Crystal record: ZrAgAl (Imma)

This crystal was built from ZrCuAl (Imma) by replacing Cu by Ag.

How was it computed?
We optimised the atoms and lattice with plane-wave PBEsol in VASP, keeping the symmetry. For comparison we relaxed it with the machine-learned potential PET-MAD-S 1.6.

Computing times, on virtual CPUs of a shared Intel Xeon server
Method | k-points | One run
PBEsol (VASP) | 11×11×11 | 4.5 min on 1 CPU
PET-MAD-S 1.6 | n/a | under 1 s on 1 CPU
One run is the wall time to compute the 6-atom cell from scratch, at fixed geometry with those k-points, plus any analysis of its bands, orbitals and charges, which differs between methods.

The density of states is a broadened average over interpolated bands, and can be 20% or more from the value at the Fermi level itself.

Where are the atoms?
The crystal is orthorhombic, Imma (No. 74), with a = 5.331 Å, b = 5.371 Å, c = 7.450 Å. Its sites are Al 4b (0, 0, 1/2); Ag 4c (1/4, 1/4, 1/4); Zr 4e (0, 3/4, 0.131).

What is known of its stability?
At 0 K, PET-MAD-S 1.6 finds no imaginary vibration in a supercell of 48 atoms.

What does the calculation predict?
Method | Formation energy (eV/atom) | Volume per atom (Å³) | Bulk modulus (GPa) | Density of states at E_F (states/eV per atom)
PBEsol | −0.327 | 17.78 | n/a | 1.19
PET-MAD-S 1.6 | −0.339 | 18.04 | 110 | n/a

It has no band gap in PBEsol, and the states at the Fermi level are mainly Zr d.